LaSnAgN (Cmcm)

This crystal was built from LaZrAgN (Cmcm) by replacing Zr by Sn.

Method
VASP relaxed the cell in r2SCAN, with PBE PAW potentials (N, Ag, Sn_d, La), a 520 eV cutoff, Gaussian smearing of 0.1 eV. That geometry also served for OFR2 (VASP). A copy was also relaxed with PBEsol (GPAW) and the machine-learned potential SevenNet-l3i5.

Computing times, on virtual CPUs of a shared Intel Xeon server
Method | k-points | One run
r2SCAN (VASP) | 11×9×11 | not given
PBEsol (GPAW) | 11×9×11 | 24 min on 8 CPUs
OFR2 (VASP) | 11×9×11 | not given
SevenNet-l3i5 | n/a | under 1 s on 1 CPU
One run is the wall time to compute the 8-atom cell from scratch, at fixed geometry with those k-points, plus any analysis of its bands, orbitals and charges, which differs between methods.

A machine-learned potential finds that this structure, once disturbed, distorts and gains at least 224 meV per atom. OFR2 is an orbital-free form of r2SCAN, made for metals, which takes the density's Laplacian in place of the kinetic energy density. The density of states is a broadened average over interpolated bands, and can be 20% or more from the value at the Fermi level itself.

Structure
data_LaSnAgN
_symmetry_space_group_name_H-M 'Cmcm'
_symmetry_Int_Tables_number 63
_cell_length_a 3.441
_cell_length_b 18.368
_cell_length_c 5.062
_cell_angle_alpha 90
_cell_angle_beta 90
_cell_angle_gamma 90
loop_
_atom_site_label
_atom_site_fract_x
_atom_site_fract_y
_atom_site_fract_z
N1 0 0.2886 0.25
Sn1 0 0.7014 0.25
Ag1 0 0.5387 0.25
La1 0 0.1081 0.75

Properties
Formation energy (eV/atom): r2SCAN gives −0.251, PBEsol gives −0.266, SevenNet-l3i5 gives −0.294
Volume per atom (Å³): r2SCAN gives 20.00, PBEsol gives 19.27, SevenNet-l3i5 gives 20.83
Density of states at E_F (states/eV per atom): r2SCAN gives 0.41, PBEsol gives 0.49, OFR2 gives 0.48

It has no band gap in r2SCAN.

Stability
At 0 K, SevenNet-l3i5 finds it unstable, with imaginary vibration at the zone centre (down to 311i cm⁻¹).